Relaxed structures: NiCu5Al4

The amount of In in NiCu5Al4 was varied, by putting it in place of one Al atom (site 2 of 4) in cells of 30 and 10 atoms. In each cell the atoms and the lattice relaxed.

In substituting for Al (site 2 of 4) in NiCu5Al4 (P3m1), 8.33% In, spin-polarized, relaxed in PBEsol:
{"group": "P31m", "cell": {"a": 4.571, "c": 22.609}, "sites": [["Al", "1a", 0, 0, 0.114], ["Al", "1a", 0, 0, 0.5786], ["Al", "2b", "1/3", "2/3", 0.1112], ["Al", "2b", "1/3", "2/3", 0.3974], ["Al", "2b", "1/3", "2/3", 0.5808], ["Al", "3c", 0, 0.6648, 0.2201], ["Cu", "1a", 0, 0, 0.9315], ["Cu", "2b", "1/3", "2/3", 0.9316], ["Cu", "3c", 0, 0.6636, 0.4888], ["Cu", "3c", 0, 0.6663, 0.8434], ["Cu", "3c", 0, 0.6683, 0.0206], ["Cu", "3c", 0, 0.669, 0.67], ["In", "1a", 0, 0, 0.334], ["Ni", "1a", 0, 0, 0.7573], ["Ni", "2b", "1/3", "2/3", 0.7569]]}

In substituting for Al (site 2 of 4) in NiCu5Al4 (P3m1), 8.33% In, spin-polarized, relaxed in HSE06 (doubtful):
{"group": "P31m", "cell": {"a": 4.636, "c": 23.036}, "sites": [["Al", "1a", 0, 0, 0.4252], ["Al", "1a", 0, 0, 0.8831], ["Al", "2b", "1/3", "2/3", 0.422], ["Al", "2b", "1/3", "2/3", 0.6044], ["Al", "2b", "1/3", "2/3", 0.8863], ["Al", "3c", 0, 0.3357, 0.7803], ["Cu", "1a", 0, 0, 0.0658], ["Cu", "2b", "1/3", "2/3", 0.0654], ["Cu", "3c", 0, 0.3307, 0.3335], ["Cu", "3c", 0, 0.3307, 0.9758], ["Cu", "3c", 0, 0.3337, 0.1547], ["Cu", "3c", 0, 0.34, 0.5133], ["In", "1a", 0, 0, 0.6673], ["Ni", "1a", 0, 0, 0.2431], ["Ni", "2b", "1/3", "2/3", 0.2434]]}

In substituting for Al (site 2 of 4) in NiCu5Al4 (P3m1), 25% In, spin-polarized, relaxed in PBEsol:
10
Lattice="2.7328 0 0 -1.3664 2.3667 0 0 0 21.5068" pbc="T T T"
Cu 1.366 0.789 0.537
Al 0 0 2.543
Al 1.366 0.789 4.964
In 0 0 7.943
Cu 1.366 0.789 10.364
Al 0 0 12.361
Cu 1.366 0.789 14.337
Ni 0 0 16.251
Cu 1.366 0.789 18.148
Cu 0 0 20.085

In substituting for Al (site 2 of 4) in NiCu5Al4 (P3m1), 25% In, spin-polarized, relaxed in HSE06 (doubtful):
10
Lattice="2.7647 0 0 -1.3824 2.3943 0 0 0 22.1097" pbc="T T T"
Cu 1.382 0.798 0.616
Al 0 0 2.655
Al 1.382 0.798 5.105
In 0 0 8.157
Cu 1.382 0.798 10.613
Al 0 0 12.635
Cu 1.382 0.798 14.654
Ni 0 0 16.706
Cu 1.382 0.798 18.701
Cu 0 0 20.707
